Relaxed structures: MgPd6Zn5

Films of MgPd6Zn5 with (010) faces were cut to different thicknesses. Each has the bulk's composition, and bare surfaces. Indices refer to the conventional cell of the ordered crystal (Cmmm). On the tetragonal axes of the simpler crystal in which Mg and Zn aren't told apart, (010) is of the type {110}. The in-plane lattice was held at the bulk's, and all atoms relaxed.

MgPd6Zn5 (Cmmm), relaxed in PBEsol:
{"group": "Cmmm", "cell": {"a": 4.079, "b": 12.268, "c": 6.689}, "sites": [["Mg", "2a", 0, 0, 0], ["Pd", "4l", 0, 0.5, 0.2564], ["Pd", "8n", 0, 0.1683, 0.254], ["Zn", "2d", 0, 0, 0.5], ["Zn", "4i", 0, 0.3326, 0], ["Zn", "4j", 0, 0.334, 0.5]]}

MgPd6Zn5 (Cmmm), relaxed in r2SCAN+D3(BJ):
{"group": "Cmmm", "cell": {"a": 4.091, "b": 12.309, "c": 6.614}, "sites": [["Mg", "2a", 0, 0, 0], ["Pd", "4l", 0, 0.5, 0.2553], ["Pd", "8n", 0, 0.1682, 0.2534], ["Zn", "2d", 0, 0, 0.5], ["Zn", "4i", 0, 0.3327, 0], ["Zn", "4j", 0, 0.334, 0.5]]}

The (010) surface of MgPd6Zn5 (Cmmm), 6.1 Å film, relaxed in r2SCAN:
12
Lattice="6.6682 0 0 0 4.115 0 0 0 17.1303" pbc="T T F"
Zn 3.334 0 6.45
Zn 0 0 6.496
Pd 1.705 2.057 6.56
Pd 4.963 2.057 6.56
Pd 1.721 0 8.565
Pd 4.947 0 8.565
Mg 0 2.057 8.565
Zn 3.334 2.057 8.565
Zn 0 0 10.634
Pd 1.705 2.057 10.57
Pd 4.963 2.057 10.57
Zn 3.334 0 10.681

The (010) surface of MgPd6Zn5 (Cmmm), 6.1 Å film, relaxed in PBEsol:
12
Lattice="6.6888 0 0 0 4.0791 0 0 0 17.1303" pbc="T T F"
Zn 0 0 6.511
Zn 3.344 0 6.462
Pd 1.712 2.04 6.581
Pd 4.977 2.04 6.581
Pd 1.731 0 8.565
Pd 4.958 0 8.565
Mg 0 2.04 8.565
Zn 3.344 2.04 8.565
Pd 1.712 2.04 10.55
Pd 4.977 2.04 10.55
Zn 0 0 10.619
Zn 3.344 0 10.668

The (010) surface of MgPd6Zn5 (Cmmm), 6.1 Å film, relaxed in r2SCAN+D3(BJ):
12
Lattice="6.6138 0 0 0 4.0912 0 0 0 17.1303" pbc="T T F"
Zn 3.307 0 6.441
Zn 0 0 6.485
Pd 1.687 2.046 6.552
Pd 4.926 2.046 6.552
Pd 1.706 0 8.565
Pd 4.908 0 8.565
Mg 0 2.046 8.565
Zn 3.307 2.046 8.565
Zn 0 0 10.645
Pd 1.687 2.046 10.578
Pd 4.926 2.046 10.578
Zn 3.307 0 10.689

The (010) surface of MgPd6Zn5 (Cmmm), 12.3 Å film, relaxed in r2SCAN:
24
Lattice="6.6682 0 0 0 4.115 0 0 0 23.2641" pbc="T T F"
Zn 3.334 0 6.445
Zn 0 0 6.469
Pd 1.702 2.057 6.532
Pd 4.966 2.057 6.532
Pd 1.71 0 8.549
Pd 4.958 0 8.549
Mg 0 2.057 8.533
Zn 3.334 2.057 8.543
Zn 0 0 10.615
Zn 3.334 0 10.602
Pd 1.693 2.057 10.608
Pd 4.976 2.057 10.608
Zn 0 2.057 12.649
Pd 1.693 0 12.656
Pd 4.976 0 12.656
Zn 3.334 2.057 12.662
Mg 0 0 14.731
Zn 3.334 0 14.722
Pd 1.71 2.057 14.715
Pd 4.958 2.057 14.715
Pd 1.702 0 16.733
Pd 4.966 0 16.733
Zn 0 2.057 16.795
Zn 3.334 2.057 16.819

The (010) surface of MgPd6Zn5 (Cmmm), 12.3 Å film, relaxed in PBEsol:
24
Lattice="6.6888 0 0 0 4.0791 0 0 0 23.2641" pbc="T T F"
Zn 0 0 6.512
Zn 3.344 0 6.485
Pd 1.709 2.04 6.581
Pd 4.979 2.04 6.581
Pd 1.72 0 8.576
Pd 4.969 0 8.576
Mg 0 2.04 8.564
Zn 3.344 2.04 8.574
Zn 0 0 10.624
Zn 3.344 0 10.612
Pd 1.698 2.04 10.619
Pd 4.991 2.04 10.619
Pd 1.698 0 12.645
Pd 4.991 0 12.645
Zn 0 2.04 12.64
Zn 3.344 2.04 12.653
Mg 0 0 14.7
Zn 3.344 0 14.69
Pd 1.72 2.04 14.689
Pd 4.969 2.04 14.689
Pd 1.709 0 16.683
Pd 4.979 0 16.683
Zn 0 2.04 16.752
Zn 3.344 2.04 16.779

The (010) surface of MgPd6Zn5 (Cmmm), 12.3 Å film, relaxed in r2SCAN+D3(BJ):
24
Lattice="6.6138 0 0 0 4.0912 0 0 0 23.2641" pbc="T T F"
Zn 3.307 0 6.447
Zn 0 0 6.469
Pd 1.685 2.046 6.537
Pd 4.929 2.046 6.537
Mg 0 2.046 8.543
Pd 1.694 0 8.559
Pd 4.92 0 8.559
Zn 3.307 2.046 8.552
Zn 0 0 10.618
Zn 3.307 0 10.606
Pd 1.677 2.046 10.613
Pd 4.937 2.046 10.613
Zn 0 2.046 12.646
Pd 1.677 0 12.651
Pd 4.937 0 12.651
Zn 3.307 2.046 12.658
Mg 0 0 14.721
Zn 3.307 0 14.712
Pd 1.694 2.046 14.705
Pd 4.92 2.046 14.705
Pd 1.685 0 16.727
Pd 4.929 0 16.727
Zn 0 2.046 16.795
Zn 3.307 2.046 16.817

The (010) surface of MgPd6Zn5 (Cmmm), 18.4 Å film, relaxed in r2SCAN:
36
Lattice="6.6682 0 0 0 4.115 0 0 0 29.398" pbc="T T F"
Zn 0 0 6.434
Zn 3.334 0 6.409
Pd 1.703 2.057 6.505
Pd 4.965 2.057 6.505
Pd 1.71 0 8.517
Pd 4.959 0 8.517
Mg 0 2.057 8.508
Zn 3.334 2.057 8.52
Zn 0 0 10.581
Zn 3.334 0 10.568
Pd 1.693 2.057 10.587
Pd 4.975 2.057 10.587
Pd 1.691 0 12.619
Pd 4.978 0 12.619
Zn 0 2.057 12.627
Zn 3.334 2.057 12.644
Mg 0 0 14.699
Zn 3.334 0 14.699
Pd 1.707 2.057 14.699
Pd 4.962 2.057 14.699
Pd 1.691 0 16.779
Pd 4.978 0 16.779
Zn 0 2.057 16.771
Zn 3.334 2.057 16.754
Zn 0 0 18.817
Zn 3.334 0 18.83
Pd 1.693 2.057 18.811
Pd 4.975 2.057 18.811
Pd 1.71 0 20.881
Pd 4.959 0 20.881
Mg 0 2.057 20.89
Zn 3.334 2.057 20.878
Pd 1.703 2.057 22.893
Pd 4.965 2.057 22.893
Zn 0 0 22.964
Zn 3.334 0 22.989

The (010) surface of MgPd6Zn5 (Cmmm), 18.4 Å film, relaxed in PBEsol:
36
Lattice="6.6888 0 0 0 4.0791 0 0 0 29.398" pbc="T T F"
Zn 0 0 6.51
Zn 3.344 0 6.48
Pd 1.712 2.04 6.585
Pd 4.977 2.04 6.585
Pd 1.719 0 8.574
Pd 4.97 0 8.574
Mg 0 2.04 8.569
Zn 3.344 2.04 8.582
Zn 0 0 10.623
Zn 3.344 0 10.609
Pd 1.7 2.04 10.627
Pd 4.989 2.04 10.627
Pd 1.697 0 12.638
Pd 4.991 0 12.638
Zn 0 2.04 12.647
Zn 3.344 2.04 12.663
Mg 0 0 14.699
Zn 3.344 0 14.699
Pd 1.715 2.04 14.699
Pd 4.974 2.04 14.699
Zn 3.344 2.04 16.735
Pd 1.697 0 16.76
Pd 4.991 0 16.76
Zn 0 2.04 16.751
Zn 0 0 18.775
Zn 3.344 0 18.789
Pd 1.7 2.04 18.771
Pd 4.989 2.04 18.771
Pd 1.719 0 20.824
Pd 4.97 0 20.824
Mg 0 2.04 20.829
Zn 3.344 2.04 20.816
Pd 1.712 2.04 22.813
Pd 4.977 2.04 22.813
Zn 0 0 22.888
Zn 3.344 0 22.918

The (010) surface of MgPd6Zn5 (Cmmm), 18.4 Å film, relaxed in r2SCAN+D3(BJ):
36
Lattice="6.6138 0 0 0 4.0912 0 0 0 29.398" pbc="T T F"
Zn 3.307 0 6.43
Zn 0 0 6.453
Pd 1.686 2.046 6.529
Pd 4.928 2.046 6.529
Pd 1.694 0 8.545
Pd 4.92 0 8.545
Mg 0 2.046 8.535
Zn 3.307 2.046 8.547
Zn 0 0 10.601
Zn 3.307 0 10.589
Pd 1.677 2.046 10.609
Pd 4.937 2.046 10.609
Pd 1.675 0 12.632
Pd 4.939 0 12.632
Zn 0 2.046 12.638
Zn 3.307 2.046 12.654
Mg 0 0 14.699
Zn 3.307 0 14.699
Pd 1.689 2.046 14.699
Pd 4.925 2.046 14.699
Zn 3.307 2.046 16.744
Pd 1.675 0 16.766
Pd 4.939 0 16.766
Zn 0 2.046 16.76
Zn 0 0 18.797
Zn 3.307 0 18.809
Pd 1.677 2.046 18.789
Pd 4.937 2.046 18.789
Pd 1.694 0 20.853
Pd 4.92 0 20.853
Mg 0 2.046 20.863
Zn 3.307 2.046 20.851
Zn 0 0 22.945
Pd 1.686 2.046 22.869
Pd 4.928 2.046 22.869
Zn 3.307 0 22.968
